Crystal record: HoV4B (P6/mmm)

The starting structure is that of PrCo4B (P6/mmm), with Pr replaced by Ho, and Co replaced by V.

Method
VASP relaxed the atoms and the lattice in PBE, with PBE PAW potentials (B, V_pv, Ho_3), a 520 eV cutoff, Gaussian smearing of 0.1 eV and 6×6×4 k-points along the computed cell's own vectors. The spins are collinear and spin–orbit coupling is left out, so no moment has an orbital part. An atom's moment is the part within a sphere round it, so the atoms' moments needn't add up to the cell's.

Computing times, on virtual CPUs of a shared server
Method | k-points | Work | Runs | Total CPU time
PBE (VASP) | 6×6×4 | 1 cell of 12 atoms, relaxed | 6 | 14 h
A total includes any relaxation, mostly from another method's geometry, and further runs for band edges, spin states, other properties or references, whose cells and meshes can differ.

The 4f electrons of Ho are frozen in the core, as in Ho³⁺, so no computed moment includes theirs. By Hund's rules the free ion has 10 μB, from spin and orbit together, and a crystal's field can lower that. The PBE formation energy is against the pure elements, each relaxed by the same method, and has no fitted corrections. In a test on known compounds, such values lay typically 0.05 eV per atom from measured enthalpies, and over 0.18 in one case of ten. It doesn't show whether the crystal is stable against other compounds.

Structure
The crystal is hexagonal, P6/mmm (No. 191), with a = 5.437 Å, c = 7.035 Å. These and the sites are of the conventional cell, and the computed one has 12 atoms.

Element | Site | Position | Spin moment in PBE, without the 4f electrons of Ho (μB)
B | 2d | 1/3, 2/3, 1/2 | 0.00
V | 6i | 0, 1/2, 0.2773 | 0.00
V | 2c | 1/3, 2/3, 0 | 0.00
Ho | 1b | 0, 0, 1/2 | 0.00
Ho | 1a | 0, 0, 0 | 0.00

Results
Property | Method and value
Net spin moment of the 12-atom cell, without the 4f electrons of Ho | PBE gives 0.04 μB
Formation energy | PBE gives −0.014 eV/atom
Volume | PBE gives 15.01 Å³ per atom

In PBE the state given has no atom with a moment of 0.1 μB or more, and no gap or one of under 0.1 eV. Its spins started with sizes of 2.5 μB on V. The crystal was first relaxed from a start with parallel spins, and two other patterns of signs were then tried at that geometry. Both ended with much the same moments as the first. An order that wasn't tried may lie lower. The relaxation kept the symmetry of the atoms and their starting spins. Any distortions of under 0.02 Å were then averaged out.